Relaxed structures: MgY5Sc4

One point defect at a time was put into MgY5Sc4: Y vacancy (site 3 of 3); Mg interstitial. The perfect cell has 40 atoms. Its lattice was held, and the atoms relaxed.

A neutral Y vacancy (site 3 of 3) in MgY5Sc4 (P4/mmm), 40-atom cell, relaxed in PBEsol:
{"group": "I4mm", "cell": {"a": 6.888, "c": 45.693}, "sites": [["Mg", "8c", 0.2384, 0.2384, 0.2489], ["Sc", "8c", 0.2449, 0.2449, 0.6512], ["Sc", "8c", 0.2455, 0.2455, 0.8487], ["Sc", "8c", 0.2494, 0.2494, 0.0507], ["Sc", "8c", 0.2494, 0.2494, 0.4497], ["Y", "2a", 0, 0, 0.0001], ["Y", "2a", 0, 0, 0.1011], ["Y", "2a", 0, 0, 0.3014], ["Y", "2a", 0, 0, 0.3987], ["Y", "2a", 0, 0, 0.5003], ["Y", "2a", 0, 0, 0.6006], ["Y", "2a", 0, 0, 0.7019], ["Y", "2a", 0, 0, 0.7969], ["Y", "2a", 0, 0, 0.8998], ["Y", "4b", 0, 0.5, 0.0002], ["Y", "4b", 0, 0.5, 0.102], ["Y", "4b", 0, 0.5, 0.2014], ["Y", "4b", 0, 0.5, 0.2981], ["Y", "4b", 0, 0.5, 0.3992]]}

A neutral Mg interstitial in MgY5Sc4 (P4/mmm), 40-atom cell, relaxed in PBEsol:
41
Lattice="0 6.8876 0 -6.8876 0 0 3.4438 3.4438 22.8463" pbc="T T T"
Y -3.361 3.399 0.129
Y -6.86 6.788 0.129
Y -6.839 3.378 0.233
Y -3.357 6.784 0.394
Sc -5.108 1.647 2.51
Sc -1.646 1.658 2.486
Sc -5.119 5.073 2.486
Sc -1.649 5.076 2.513
Y -3.391 3.365 4.737
Y 0.057 3.37 4.707
Y 0.062 6.818 4.737
Y -3.387 6.814 4.757
Sc -5.149 1.689 6.976
Sc -1.637 1.689 6.98
Sc -5.149 5.064 6.98
Sc -1.639 5.066 6.979
Y -3.403 6.83 9.086
Y -3.398 3.384 9.212
Y 0.043 6.825 9.212
Y 0.046 3.381 9.309
Mg -5.057 5.187 11.424
Mg -1.761 5.188 11.421
Mg -5.058 8.485 11.426
Mg -1.76 8.484 11.424
Y 0.024 3.403 13.46
Y -3.419 3.399 13.642
Y 0.028 6.846 13.642
Y -3.416 6.843 13.82
Sc -1.541 4.968 15.868
Sc 1.588 4.969 15.868
Sc -1.542 8.726 15.868
Sc 1.583 8.732 15.866
Y -3.434 6.861 17.332
Y 0.031 3.396 18.301
Y -3.431 3.403 18.389
Y 0.024 6.858 18.389
Sc -3.405 6.832 20.014
Mg -1.504 4.931 20.839
Sc 1.57 4.915 20.798
Sc -1.488 8.745 20.798
Sc 1.583 8.732 20.769
